Relaxed structures from a DFT study of S on O's site in Ga2O3 (C2/m)

They can include metastable forms and reference structures, such as a clean host or a free molecule. Learned potentials proposed many of the starting structures, and made any amorphous part.

A periodic cell (Ga32O47S, charge +6), relaxed in HSE06:
80
Lattice="7.5168 1.5199 -5.6385 -6.1282 7.5993 -0.0024 4.7396 7.5993 5.6432" pbc="T T T"
O 3.441 6.195 -5.258
Ga 1.392 9.154 -5.11
Ga 5.354 5.98 -4.719
Ga 5.193 3.115 -4.519
O 7.094 3.061 -4.179
O 0.986 7.663 -4.132
Ga 2.055 6.168 -3.982
Ga 8.186 4.513 -3.945
O 4.825 1.529 -3.474
O 4.859 4.665 -3.426
S 3.793 9.139 -3.355
O 4.732 7.926 -3.264
O 4.765 10.332 -3.285
O 2.563 3.084 -2.22
O 2.366 6.177 -2.154
O 2.563 12.135 -2.176
O 8.82 7.605 -2.095
Ga -0.636 5.917 -1.756
Ga -0.645 9.203 -1.827
Ga 5.44 4.615 -1.7
Ga 5.401 13.695 -1.608
Ga 5.503 7.617 -1.462
Ga 5.494 10.664 -1.477
O 6.454 6.106 -1.389
O 0.31 10.679 -1.426
O 6.433 12.18 -1.409
O 0.289 4.43 -1.327
O 6.459 9.14 -1.314
O 0.074 7.58 -1.178
Ga 2.235 1.624 -1.129
Ga 2.184 4.565 -1.069
Ga 8.367 6.088 -1.001
Ga 8.346 9.118 -0.977
Ga 2.117 10.817 -0.876
Ga 2.075 7.443 -0.794
O 4.1 4.601 -0.387
O -1.993 6.013 -0.367
O 4.03 7.626 -0.382
O -1.992 9.183 -0.399
O 4.04 10.594 -0.359
O 10.359 9.117 -0.303
O 4.086 13.634 -0.304
O 1.97 9.121 0.18
Ga -1.377 7.606 0.306
O 8.145 10.653 0.345
O 2.074 2.952 0.399
O 2.016 5.977 0.414
O 8.155 7.608 0.397
O 2.005 12.177 0.431
O -4.143 7.616 0.803
Ga -2.168 10.762 0.935
Ga 3.959 6.054 1.032
Ga 3.979 9.13 0.995
Ga 3.931 12.144 1.103
Ga 3.841 15.132 1.098
O 5.826 6.119 1.449
O -0.318 10.564 1.39
O 5.839 12.205 1.377
O -0.326 4.567 1.462
O 5.847 9.112 1.458
O -0.135 7.576 1.578
Ga 0.836 9.151 1.726
Ga 6.805 10.676 1.652
Ga 0.615 12.148 1.673
Ga 0.793 5.981 1.818
Ga 6.867 7.612 1.752
O 3.444 7.606 2.056
O 3.632 4.556 2.226
O 3.589 10.57 2.216
O 3.491 13.634 2.226
O 1.143 12.101 3.421
O 1.283 9.088 3.479
O 1.143 15.185 3.593
Ga 3.86 7.555 3.759
Ga 4.031 10.514 3.999
O 5.007 8.934 4.45
O -1.151 13.782 4.435
Ga 0.813 13.555 4.51
Ga 0.816 10.596 4.576
O 2.683 10.627 5.28

A periodic cell (Ga32O47S, charge +5, net moment 1 μB), relaxed in HSE06:
80
Lattice="7.5168 1.5199 -5.6385 -6.1282 7.5993 -0.0024 4.7396 7.5993 5.6432" pbc="T T T"
O 3.486 6.149 -5.25
Ga 1.662 9.14 -5.072
Ga 5.374 5.899 -4.771
Ga 5.264 3.029 -4.547
O 7.193 3.027 -4.21
O 1.088 7.647 -4.206
Ga 2.116 6.132 -3.965
Ga 8.232 4.519 -3.924
O 4.913 4.585 -3.46
O 4.906 1.513 -3.438
O 4.616 7.929 -3.145
O 4.632 10.338 -3.146
S 3.695 9.138 -2.934
O 2.554 3.034 -2.196
O 2.472 6.136 -2.151
O 8.753 7.616 -2.16
O 2.551 12.128 -2.14
Ga 5.442 4.595 -1.722
Ga -0.599 6.016 -1.69
Ga -0.624 9.148 -1.743
Ga 5.427 13.711 -1.618
O 6.462 6.086 -1.403
Ga 5.525 7.593 -1.357
O 0.31 10.672 -1.403
Ga 5.522 10.677 -1.358
O 6.446 12.192 -1.399
O 0.31 4.484 -1.313
O 0.267 7.604 -1.309
O 6.458 9.133 -1.333
Ga 2.263 1.519 -1.119
Ga 2.197 4.54 -1.072
Ga 8.392 6.111 -1.017
Ga 8.373 9.122 -1.004
Ga 2.085 7.434 -0.801
Ga 2.09 10.838 -0.802
O 4.098 4.629 -0.407
O -1.96 9.185 -0.362
O -1.951 5.999 -0.345
O 4.016 7.638 -0.338
O 10.335 9.118 -0.305
O 4.032 10.627 -0.304
O 4.105 13.651 -0.317
O 1.97 9.136 0.241
O -3.991 7.598 0.266
O 8.171 10.636 0.34
O 2.095 2.986 0.422
O 2 6.002 0.438
O 8.189 7.611 0.362
O 2.013 12.216 0.471
Ga -1.946 7.595 0.603
Ga -2.162 10.818 0.893
Ga 3.92 6.085 1.074
Ga 3.94 9.154 1.052
Ga 3.956 12.176 1.139
Ga 3.906 15.162 1.1
O 5.811 6.133 1.381
O 5.846 9.122 1.391
O -0.343 10.612 1.395
O 5.878 12.185 1.376
O -0.34 4.531 1.459
O -0.323 7.576 1.465
Ga 6.873 7.617 1.681
Ga 0.701 9.116 1.674
Ga 6.847 10.654 1.669
Ga 0.614 12.182 1.702
Ga 0.678 6.026 1.756
O 3.449 7.631 2.107
O 3.634 4.571 2.226
O 3.608 10.612 2.239
O 3.585 13.668 2.247
O 1.194 9.087 3.425
O 1.129 12.144 3.445
O 1.24 15.177 3.434
Ga 3.896 7.582 3.81
Ga 4.096 10.556 3.994
O 5.028 8.972 4.393
O -1.131 13.774 4.368
Ga 0.843 13.644 4.536
Ga 0.838 10.606 4.556
O 2.711 10.575 5.235

A periodic cell (Ga32O47S, charge +4), relaxed in HSE06:
80
Lattice="7.5168 1.5199 -5.6385 -6.1282 7.5993 -0.0024 4.7396 7.5993 5.6432" pbc="T T T"
O 3.515 6.073 -5.277
Ga 1.641 9.286 -5.263
Ga 5.432 5.905 -4.806
Ga 5.268 3.037 -4.506
O 7.178 3.066 -4.232
Ga 8.258 4.515 -3.924
Ga 2.325 5.958 -3.88
O 1.886 7.897 -3.86
O 4.903 4.605 -3.452
O 4.989 1.494 -3.396
O 4.358 8.04 -3.145
S 2.894 8.66 -2.858
O 2.507 3.003 -2.244
O 8.737 7.673 -2.151
O 2.573 5.936 -2.097
O 2.555 12.194 -2.14
Ga 5.398 4.587 -1.674
Ga -0.592 9.126 -1.654
Ga 5.387 10.71 -1.7
Ga -0.641 6.058 -1.597
Ga 5.454 13.707 -1.568
Ga 5.387 7.621 -1.508
O 6.389 6.13 -1.431
O 0.348 7.585 -1.355
O 6.335 9.154 -1.407
O 0.345 10.685 -1.432
O 0.254 4.488 -1.321
O 6.433 12.172 -1.343
Ga 2.361 1.489 -1.176
Ga 8.333 6.137 -1.059
Ga 8.173 9.155 -1.057
Ga 2.162 4.446 -0.985
Ga 2.168 7.426 -0.887
Ga 2.118 10.857 -0.819
O -1.955 9.15 -0.398
O 4.026 10.627 -0.42
O 4.106 4.534 -0.324
O 4.039 7.579 -0.296
O 4.097 13.733 -0.276
O -1.979 6.074 -0.237
O 10.498 9.026 -0.158
O -4.027 7.665 0.146
O 8.071 7.651 0.325
O 1.988 9.156 0.266
O 2.041 3.009 0.368
O 1.994 6 0.418
O 8.182 10.568 0.351
O 2.04 12.277 0.448
Ga -2.177 7.739 0.953
Ga 3.887 9.157 0.991
Ga 3.899 6.017 1.054
Ga -2.178 10.69 1.064
Ga 3.979 12.221 1.108
Ga 3.667 15.198 1.097
O 5.778 6.078 1.409
O -0.331 7.572 1.436
O 5.772 9.125 1.354
O -0.256 10.638 1.374
O 5.895 12.206 1.358
O -0.319 4.539 1.474
Ga 6.728 7.603 1.646
Ga 6.791 10.621 1.621
Ga 0.678 6.06 1.726
Ga 0.691 9.1 1.662
Ga 0.659 12.18 1.711
O 3.424 7.606 2.087
O -2.536 9.176 2.162
O 3.612 10.651 2.18
O 3.609 4.582 2.294
O 3.696 13.732 2.258
O 1.26 15.155 3.334
O 1.201 9.08 3.44
O 1.169 12.174 3.464
Ga 3.8 7.521 3.788
Ga 4.078 10.548 3.95
O 4.97 8.935 4.316
O -1.132 13.786 4.467
Ga 0.818 10.621 4.561
Ga 0.899 13.694 4.554
O 2.708 10.547 5.227

A periodic cell (Ga32O47S, charge +3, net moment 1 μB), relaxed in HSE06:
80
Lattice="7.5168 1.5199 -5.6385 -6.1282 7.5993 -0.0024 4.7396 7.5993 5.6432" pbc="T T T"
O 3.477 6.154 -5.211
Ga 5.363 5.909 -4.781
Ga 5.265 3.013 -4.591
Ga 1.912 9.107 -4.599
O 7.19 3.05 -4.273
O 1.051 7.558 -4.272
Ga 8.227 4.545 -3.953
Ga 2.103 6.061 -3.945
O 4.952 4.565 -3.462
O 4.95 1.51 -3.447
O 4.506 8.035 -3.013
S 3.162 8.764 -2.643
O 2.546 3.041 -2.248
O 2.52 6.055 -2.15
O 8.701 7.605 -2.192
O 2.547 12.147 -2.171
Ga 5.414 4.559 -1.686
Ga -0.647 9.135 -1.711
Ga 5.444 10.67 -1.683
Ga -0.669 6.075 -1.629
Ga 5.445 13.702 -1.601
O 6.428 6.079 -1.415
O 0.323 7.612 -1.369
O 6.449 9.153 -1.369
O 0.362 10.646 -1.445
O 6.427 12.171 -1.358
O 0.282 4.539 -1.333
Ga 5.519 7.616 -1.335
Ga 2.252 1.516 -1.175
Ga 8.363 6.111 -1.052
Ga 8.364 9.13 -1.058
Ga 2.201 4.494 -1.033
Ga 2.131 7.428 -0.82
Ga 2.145 10.821 -0.824
O 4.097 4.553 -0.36
O -1.996 9.168 -0.433
O 4.051 10.577 -0.421
O -1.987 6.076 -0.253
O 10.234 9.118 -0.346
O 4.084 13.663 -0.326
O 4.064 7.558 -0.244
O -4.007 7.625 0.182
O 8.153 7.597 0.336
O 2.003 9.117 0.284
O 8.165 10.652 0.335
O 2.038 3.038 0.372
O 2.01 6.011 0.441
O 2.038 12.217 0.442
Ga -2.131 7.748 0.864
Ga -2.205 10.693 1.046
Ga 3.922 6.059 1.13
Ga 3.927 9.121 1.062
Ga 3.947 12.203 1.112
Ga 3.869 15.172 1.068
O -0.28 10.639 1.34
O -0.357 4.543 1.445
O 5.829 6.089 1.381
O -0.323 7.576 1.397
O 5.836 9.102 1.356
O 5.842 12.163 1.369
Ga 0.682 9.11 1.649
Ga 6.815 10.633 1.619
Ga 0.653 6.049 1.711
Ga 6.843 7.593 1.655
Ga 0.658 12.168 1.709
O 3.511 7.615 2.202
O -2.528 9.134 2.161
O 3.592 10.639 2.18
O 3.608 4.561 2.258
O 3.572 13.685 2.261
O 1.172 9.106 3.402
O 1.245 15.169 3.383
O 1.161 12.148 3.467
Ga 3.995 7.604 3.935
Ga 4.083 10.609 3.945
O 5.051 9.082 4.274
O -1.092 13.722 4.327
Ga 0.851 13.675 4.547
Ga 0.805 10.597 4.55
O 2.7 10.589 5.213

A periodic cell (Ga32O47S, charge +2), relaxed in HSE06:
80
Lattice="7.5168 1.5199 -5.6385 -6.1282 7.5993 -0.0024 4.7396 7.5993 5.6432" pbc="T T T"
O 3.465 6.125 -5.224
Ga 5.36 5.917 -4.774
Ga 5.267 3.007 -4.592
Ga 1.925 9.084 -4.443
O 7.182 3.052 -4.296
O 1.03 7.524 -4.337
Ga 8.223 4.54 -3.954
Ga 2.099 6.065 -3.942
O 4.963 4.566 -3.461
O 4.966 1.503 -3.44
O 4.51 8.085 -3.047
S 3.124 8.872 -2.544
O 2.551 3.019 -2.228
O 2.528 5.988 -2.163
O 8.678 7.612 -2.197
O 2.539 12.161 -2.176
Ga 5.427 4.555 -1.684
Ga -0.662 9.118 -1.688
Ga 5.426 10.681 -1.666
Ga -0.695 6.064 -1.629
O 6.412 6.094 -1.422
O 0.309 7.589 -1.373
Ga 5.489 7.635 -1.422
O 0.364 10.632 -1.448
O 6.42 12.186 -1.35
O 0.264 4.532 -1.327
O 6.436 9.168 -1.337
Ga 2.237 1.509 -1.127
Ga 8.348 9.137 -1.053
Ga 2.191 4.485 -1.031
Ga 8.344 6.114 -1.049
Ga 2.163 7.433 -0.929
Ga 2.179 10.8 -0.853
O 4.111 4.547 -0.358
O -2.001 9.146 -0.399
O 10.221 9.117 -0.351
O 4.088 10.665 -0.339
O 4.07 13.669 -0.347
O -2.003 6.073 -0.233
O 4.087 7.559 -0.247
O -4.048 7.618 0.212
O 8.146 7.604 0.346
O 2.014 9.125 0.282
O 2.033 3.03 0.37
O 2.015 6.027 0.404
O 8.16 10.647 0.35
O 2.028 12.221 0.414
Ga -2.174 7.726 0.964
Ga -2.178 10.694 1.034
Ga 3.928 6.066 1.104
Ga 3.917 9.119 1.067
Ga 3.955 12.179 1.087
Ga 3.866 15.162 1.06
O -0.253 10.656 1.334
O -0.347 4.548 1.438
O 5.834 6.088 1.39
O -0.32 7.578 1.398
O 5.824 9.106 1.384
O 5.844 12.156 1.389
Ga 0.685 9.114 1.644
Ga 6.815 10.629 1.642
Ga 0.673 6.059 1.689
Ga 6.833 7.598 1.667
Ga 0.685 12.178 1.711
O 3.593 4.57 2.236
O 3.504 7.61 2.207
O -2.468 9.19 2.171
O 3.559 10.633 2.195
O 3.562 13.663 2.25
O 1.153 9.118 3.41
O 1.241 15.173 3.4
O 1.175 12.16 3.473
Ga 4 7.6 3.946
Ga 4.065 10.603 3.948
Ga -2.089 12.185 4.016
O 5.042 9.084 4.265
O -1.094 13.711 4.282
Ga 0.79 10.615 4.566
Ga 0.831 13.682 4.568
O 2.692 10.588 5.222

A periodic cell (Ga32O47S, charge +1, net moment 1 μB), relaxed in HSE06:
80
Lattice="7.5168 1.5199 -5.6385 -6.1282 7.5993 -0.0024 4.7396 7.5993 5.6432" pbc="T T T"
O 3.431 6.111 -5.273
Ga 5.265 3.06 -4.594
Ga 5.315 6.078 -4.604
Ga 1.927 9.123 -4.456
O 7.173 3.09 -4.335
O 1.055 7.554 -4.328
Ga 8.222 4.559 -3.959
Ga 2.114 6.085 -3.953
O 4.99 1.524 -3.438
O 4.944 4.572 -3.43
O 4.988 7.625 -3.427
S 2.88 9.126 -2.42
O 2.573 3.018 -2.216
O 2.549 6.023 -2.171
O 8.684 7.626 -2.193
O 2.544 12.211 -2.184
Ga 5.423 4.558 -1.664
Ga -0.665 6.067 -1.661
Ga -0.673 9.116 -1.67
Ga 5.446 7.591 -1.637
Ga 5.456 10.655 -1.629
O 0.299 4.535 -1.361
O 6.421 6.071 -1.361
O 0.341 7.6 -1.397
O 6.417 9.12 -1.355
O 0.326 10.64 -1.4
O 6.426 12.176 -1.363
Ga 2.235 1.501 -1.112
Ga 2.205 4.497 -1.036
Ga 8.333 6.125 -1.04
Ga 8.33 9.138 -1.042
Ga 2.191 7.438 -0.902
Ga 2.182 10.795 -0.913
O -2.006 6.08 -0.366
O -2.004 9.111 -0.366
O 10.223 9.128 -0.358
O 4.079 13.679 -0.351
O 4.099 4.529 -0.348
O 4.111 7.557 -0.318
O 4.114 10.678 -0.315
O -4.05 7.597 0.212
O 2.045 9.119 0.331
O 2.043 3.001 0.371
O 2.037 6.013 0.407
O 8.157 7.615 0.354
O 8.15 10.644 0.362
O 2.037 12.201 0.406
Ga -2.161 7.593 1.004
Ga -2.197 10.627 1.043
Ga 3.885 15.189 1.05
Ga 3.945 6.049 1.075
Ga 3.934 9.125 1.06
Ga 3.957 12.173 1.086
O -0.26 7.597 1.347
O -0.299 4.55 1.389
O 5.836 6.073 1.391
O 5.828 9.12 1.382
O -0.282 10.626 1.359
O 5.855 12.171 1.4
Ga 6.815 7.599 1.64
Ga 0.678 6.065 1.693
Ga 0.714 9.116 1.668
Ga 6.815 10.639 1.664
Ga 0.677 12.154 1.685
O 3.594 4.537 2.221
O 3.534 7.595 2.183
O -2.535 9.082 2.218
O 3.572 10.635 2.219
O 3.582 13.68 2.222
O 1.157 9.129 3.439
O 1.17 12.15 3.438
O 1.213 15.19 3.38
Ga 4.003 7.601 3.936
Ga 4.036 10.622 3.994
Ga -2.09 12.173 4.001
O 5.034 9.095 4.257
O -1.097 13.704 4.255
Ga 0.844 13.676 4.534
Ga 0.811 10.649 4.601
O 2.684 10.654 5.282

A periodic cell (Ga32O47S), relaxed in HSE06:
80
Lattice="7.5168 1.5199 -5.6385 -6.1282 7.5993 -0.0024 4.7396 7.5993 5.6432" pbc="T T T"
O 3.424 6.095 -5.273
Ga 5.276 3.049 -4.597
Ga 5.333 6.063 -4.616
O 7.185 3.074 -4.336
O 1.059 7.557 -4.332
Ga 1.983 9.115 -4.272
Ga 8.234 4.543 -3.963
Ga 2.11 6.088 -3.95
O 5.07 7.571 -3.472
O 4.988 1.516 -3.446
O 4.948 4.561 -3.437
S 2.985 9.119 -2.313
O 2.558 3.022 -2.213
O 2.551 6.024 -2.174
O 8.659 7.624 -2.197
O 2.539 12.208 -2.188
Ga 5.415 4.568 -1.667
Ga -0.69 6.064 -1.674
Ga 5.391 7.608 -1.659
Ga -0.674 9.115 -1.676
Ga 5.398 10.64 -1.66
O 0.29 4.541 -1.371
O 6.397 6.089 -1.364
O 0.304 7.585 -1.395
O 6.392 9.122 -1.359
O 0.294 10.651 -1.392
O 6.4 12.161 -1.361
Ga 2.229 1.501 -1.093
Ga 2.197 4.511 -1.033
Ga 8.311 6.116 -1.048
Ga 8.302 9.134 -1.041
Ga 2.171 7.489 -0.935
Ga 2.165 10.746 -0.943
O 4.091 4.542 -0.353
O -2.025 6.07 -0.384
O -2.014 9.11 -0.389
O 10.207 9.125 -0.361
O 4.069 13.689 -0.363
O 4.116 7.54 -0.28
O 4.121 10.7 -0.285
O -4.066 7.594 0.245
O 2.046 3.007 0.363
O 2.026 6.037 0.392
O 8.145 7.613 0.354
O 2.034 9.122 0.391
O 8.143 10.64 0.372
O 2.029 12.195 0.383
Ga -2.177 7.595 1.022
Ga -2.173 10.645 1.023
Ga 3.892 15.189 1.035
Ga 3.934 6.066 1.077
Ga 3.915 9.125 1.072
Ga 3.948 12.167 1.068
O -0.267 7.596 1.339
O -0.264 10.649 1.349
O -0.275 4.531 1.36
O 5.836 6.072 1.398
O 5.819 9.124 1.39
O 5.847 12.178 1.406
Ga 6.803 7.603 1.644
Ga 0.668 6.063 1.68
Ga 0.689 9.119 1.684
Ga 6.803 10.644 1.667
Ga 0.696 12.164 1.683
O 3.585 4.55 2.213
O 3.543 7.597 2.214
O -2.439 9.142 2.165
O 3.565 10.645 2.231
O 3.568 13.676 2.204
O 1.158 12.148 3.447
O 1.192 15.19 3.388
O 1.135 9.128 3.454
Ga 4.016 7.597 3.968
Ga 4.034 10.623 3.998
Ga -2.096 12.166 3.992
O 5.035 9.102 4.258
O -1.099 13.689 4.255
Ga 0.785 10.645 4.61
Ga 0.831 13.679 4.556
O 2.679 10.641 5.278

A periodic cell (Ga32O47S, charge +6), relaxed in DD-RSH-CAM:
80
Lattice="7.5168 1.5199 -5.6385 -6.1282 7.5993 -0.0024 4.7396 7.5993 5.6432" pbc="T T T"
O 3.454 6.195 -5.249
Ga 1.401 9.158 -5.094
Ga 5.36 5.959 -4.744
Ga 5.2 3.105 -4.534
O 7.1 3.075 -4.206
O 0.995 7.647 -4.174
Ga 2.062 6.16 -3.977
Ga 8.188 4.52 -3.94
O 4.878 1.526 -3.483
O 4.897 4.649 -3.441
S 3.792 9.141 -3.34
O 4.74 10.327 -3.258
O 4.713 7.94 -3.242
O 2.53 3.085 -2.215
O 2.516 12.14 -2.162
O 2.323 6.178 -2.141
O 8.762 7.605 -2.096
Ga -0.621 5.923 -1.76
Ga -0.645 9.207 -1.822
Ga 5.443 4.619 -1.707
Ga 5.41 13.686 -1.611
Ga 5.492 7.624 -1.452
Ga 5.481 10.65 -1.466
O 6.437 6.113 -1.383
O 0.304 10.681 -1.42
O 6.419 12.165 -1.398
O 0.287 4.437 -1.314
O 6.449 9.138 -1.3
O 0.066 7.586 -1.175
Ga 2.24 1.628 -1.125
Ga 2.178 4.568 -1.064
Ga 8.355 6.095 -0.999
Ga 8.338 9.115 -0.98
Ga 2.107 10.826 -0.853
Ga 2.08 7.44 -0.771
O 4.091 4.609 -0.399
O -1.991 6.007 -0.384
O 4.023 7.628 -0.369
O -1.997 9.178 -0.409
O 10.374 9.116 -0.315
O 4.03 10.598 -0.345
O 4.077 13.633 -0.325
O 1.97 9.12 0.197
Ga -1.381 7.599 0.277
O 8.156 10.647 0.349
O 2.082 2.957 0.408
O 2.024 5.985 0.432
O 8.169 7.612 0.408
O 2.009 12.179 0.444
O -4.143 7.62 0.829
Ga -2.166 10.785 0.916
Ga 3.964 6.065 1.039
Ga 3.985 9.134 1.01
Ga 3.944 12.144 1.095
Ga 3.853 15.128 1.082
O -0.327 4.565 1.448
O 5.837 6.123 1.433
O 5.862 9.112 1.448
O -0.325 10.573 1.376
O 5.852 12.202 1.373
O -0.142 7.573 1.542
Ga 0.803 9.149 1.717
Ga 6.809 10.674 1.651
Ga 0.611 12.151 1.67
Ga 0.774 5.985 1.81
Ga 6.87 7.612 1.751
O 3.494 7.612 2.073
O 3.669 4.566 2.22
O 3.633 10.574 2.223
O 3.542 13.631 2.215
O 1.099 12.092 3.424
O 1.227 9.082 3.471
O 1.118 15.181 3.598
Ga 3.905 7.553 3.772
Ga 4.048 10.52 4.005
O -1.141 13.767 4.43
O 5.018 8.94 4.461
Ga 0.814 13.543 4.513
Ga 0.805 10.581 4.566
O 2.674 10.619 5.256

A periodic cell (Ga32O47S, charge +5, net moment 1 μB), relaxed in DD-RSH-CAM:
80
Lattice="7.5168 1.5199 -5.6385 -6.1282 7.5993 -0.0024 4.7396 7.5993 5.6432" pbc="T T T"
O 3.501 6.15 -5.239
Ga 1.694 9.139 -5.069
Ga 5.381 5.878 -4.789
Ga 5.277 3.017 -4.562
O 7.206 3.026 -4.243
O 1.1 7.643 -4.244
Ga 2.118 6.131 -3.965
Ga 8.228 4.518 -3.924
O 4.958 4.568 -3.471
O 4.955 1.507 -3.446
O 4.62 7.944 -3.115
O 4.631 10.333 -3.11
S 3.725 9.141 -2.904
O 2.518 3.029 -2.19
O 8.698 7.619 -2.16
O 2.434 6.135 -2.144
O 2.508 12.13 -2.132
Ga 5.448 4.592 -1.727
Ga -0.588 6.016 -1.694
Ga -0.616 9.15 -1.743
O 6.45 6.085 -1.395
O 0.31 10.672 -1.393
O 6.438 12.189 -1.381
O 0.31 4.487 -1.307
O 0.267 7.606 -1.304
Ga 5.524 7.591 -1.329
O 6.446 9.131 -1.307
Ga 5.524 10.675 -1.327
Ga 2.262 1.509 -1.123
Ga 2.192 4.539 -1.068
Ga 8.385 6.114 -1.015
Ga 8.364 9.123 -1.001
Ga 2.078 7.426 -0.781
Ga 2.082 10.848 -0.779
O 4.091 4.631 -0.424
O -1.952 5.995 -0.365
O -1.964 9.182 -0.378
O 4.007 7.634 -0.327
O 10.322 9.12 -0.32
O 4.025 10.63 -0.291
O 4.097 13.652 -0.335
O -3.977 7.597 0.238
O 1.966 9.136 0.257
O 8.177 10.632 0.349
O 2.105 2.992 0.434
O 8.197 7.61 0.365
O 2.002 6.011 0.456
O 2.016 12.215 0.488
Ga -1.959 7.59 0.569
Ga -2.157 10.839 0.877
Ga 3.923 6.093 1.078
Ga 3.939 9.157 1.064
Ga 3.966 12.177 1.135
Ga 3.918 15.163 1.083
O -0.338 4.528 1.445
O 5.817 6.136 1.363
O -0.343 7.575 1.441
O 5.851 9.123 1.381
O -0.347 10.616 1.383
O 5.888 12.183 1.372
Ga 0.658 6.031 1.749
Ga 6.871 7.617 1.671
Ga 0.675 9.113 1.669
Ga 6.847 10.652 1.67
Ga 0.605 12.186 1.701
O 3.489 7.634 2.119
O 3.672 4.582 2.223
O 3.645 10.617 2.243
O 3.635 13.672 2.235
O 1.142 9.085 3.424
O 1.216 15.174 3.42
O 1.082 12.144 3.451
Ga 3.909 7.585 3.823
Ga 4.108 10.558 3.999
Ga -2.08 12.19 4.021
O 5.029 8.973 4.398
O -1.132 13.775 4.37
Ga 0.84 13.648 4.536
Ga 0.831 10.601 4.555
O 2.703 10.574 5.213

A periodic cell (Ga32O47S, charge +4), relaxed in DD-RSH-CAM:
80
Lattice="7.5168 1.5199 -5.6385 -6.1282 7.5993 -0.0024 4.7396 7.5993 5.6432" pbc="T T T"
O 3.531 6.054 -5.264
Ga 1.663 9.29 -5.24
Ga 5.435 5.885 -4.824
Ga 5.277 3.022 -4.517
O 7.184 3.081 -4.248
Ga 8.25 4.526 -3.921
Ga 2.333 5.958 -3.875
O 1.917 7.893 -3.864
O 4.942 4.583 -3.457
O 5.022 1.487 -3.401
O 4.348 8.06 -3.114
S 2.888 8.647 -2.842
O 2.461 2.998 -2.241
O 8.674 7.674 -2.152
O 2.544 5.932 -2.09
O 2.512 12.204 -2.135
Ga 5.401 4.578 -1.675
Ga -0.587 9.124 -1.658
Ga 5.378 10.706 -1.707
Ga -0.635 6.058 -1.602
Ga 5.465 13.703 -1.56
Ga 5.376 7.618 -1.488
O 6.371 6.128 -1.429
O 6.31 9.151 -1.405
O 0.343 10.678 -1.418
O 0.251 4.492 -1.312
O 0.343 7.585 -1.346
O 6.418 12.162 -1.332
Ga 2.363 1.481 -1.186
Ga 8.32 6.142 -1.058
Ga 8.141 9.158 -1.065
Ga 2.16 4.444 -0.979
Ga 2.161 7.417 -0.872
Ga 2.114 10.865 -0.806
O -1.963 9.146 -0.423
O 4.013 10.625 -0.433
O 4.097 4.535 -0.333
O -1.989 6.07 -0.259
O 4.026 7.578 -0.289
O 4.088 13.732 -0.29
O 10.533 9.016 -0.148
O -4.012 7.669 0.142
O 8.078 7.652 0.326
O 1.994 9.158 0.293
O 2.051 3.031 0.39
O 1.999 6.01 0.438
O 8.189 10.553 0.356
O 2.045 12.274 0.463
Ga -2.172 7.755 0.932
Ga 3.888 9.156 0.994
Ga 3.901 6.025 1.058
Ga -2.179 10.705 1.063
Ga 3.989 12.228 1.105
Ga 3.672 15.201 1.082
O 5.781 9.123 1.336
O 5.786 6.082 1.382
O -0.337 7.574 1.419
O -0.261 10.646 1.361
O 5.906 12.21 1.358
O -0.323 4.543 1.458
Ga 6.728 7.604 1.635
Ga 6.788 10.62 1.617
Ga 0.662 6.064 1.719
Ga 0.671 9.107 1.656
Ga 0.65 12.183 1.705
O 3.477 7.606 2.107
O -2.499 9.183 2.149
O 3.662 10.652 2.178
O 3.729 13.738 2.25
O 3.649 4.594 2.298
O 1.222 15.152 3.328
O 1.138 9.082 3.438
O 1.118 12.171 3.464
Ga 3.851 7.518 3.805
Ga 4.093 10.549 3.952
O 4.979 8.939 4.332
O -1.116 13.774 4.481
Ga 0.807 10.618 4.56
Ga 0.903 13.693 4.553
O 2.703 10.545 5.202

A periodic cell (Ga32O47S, charge +3, net moment 1 μB), relaxed in DD-RSH-CAM:
80
Lattice="7.5168 1.5199 -5.6385 -6.1282 7.5993 -0.0024 4.7396 7.5993 5.6432" pbc="T T T"
O 3.487 6.153 -5.191
Ga 5.368 5.894 -4.795
Ga 5.271 3.005 -4.595
Ga 1.912 9.103 -4.626
O 7.2 3.046 -4.295
O 1.06 7.558 -4.284
Ga 8.219 4.543 -3.953
Ga 2.098 6.062 -3.939
O 4.992 1.504 -3.454
O 5 4.552 -3.466
O 4.5 8.051 -2.977
S 3.147 8.731 -2.654
O 2.5 3.035 -2.246
O 8.654 7.609 -2.189
O 2.499 12.159 -2.163
O 2.479 6.046 -2.138
Ga 5.423 4.561 -1.682
Ga -0.635 9.133 -1.714
Ga 5.447 10.669 -1.693
Ga -0.658 6.074 -1.625
Ga 5.458 13.705 -1.592
O 6.417 6.085 -1.398
O 0.324 7.611 -1.356
O 6.439 9.153 -1.353
O 0.359 10.646 -1.43
O 0.276 4.536 -1.322
Ga 5.513 7.618 -1.323
O 6.419 12.168 -1.347
Ga 2.251 1.507 -1.184
Ga 8.354 9.132 -1.053
Ga 2.196 4.486 -1.026
Ga 8.358 6.12 -1.048
Ga 2.126 7.423 -0.804
Ga 2.14 10.832 -0.811
O -2.003 9.161 -0.461
O 4.091 4.548 -0.37
O 10.232 9.121 -0.36
O 4.041 10.571 -0.443
O -1.995 6.077 -0.27
O 4.081 13.668 -0.334
O 4.058 7.556 -0.239
O -3.998 7.626 0.18
O 8.164 7.595 0.346
O 2.004 9.117 0.3
O 8.172 10.65 0.346
O 2.048 3.054 0.39
O 2.016 6.019 0.459
O 2.048 12.211 0.46
Ga -2.124 7.766 0.841
Ga 3.93 6.065 1.128
Ga 3.93 9.121 1.055
Ga -2.201 10.708 1.051
Ga 3.955 12.207 1.109
Ga 3.877 15.167 1.065
O 5.841 9.1 1.34
O -0.274 10.645 1.33
O -0.356 4.542 1.431
O 5.836 6.091 1.368
O -0.321 7.574 1.38
O 5.849 12.166 1.359
Ga 6.84 7.593 1.648
Ga 0.667 9.113 1.645
Ga 6.807 10.632 1.614
Ga 0.642 6.047 1.709
Ga 0.653 12.171 1.709
O -2.478 9.143 2.145
O 3.55 7.617 2.2
O 3.641 10.64 2.174
O 3.656 4.575 2.262
O 3.614 13.684 2.26
O 1.124 9.104 3.404
O 1.205 15.163 3.379
O 1.112 12.147 3.474
Ga 3.996 7.606 3.932
Ga 4.092 10.606 3.946
O 5.047 9.076 4.285
O -1.098 13.734 4.352
Ga 0.795 10.591 4.554
Ga 0.852 13.674 4.554
O 2.694 10.592 5.195
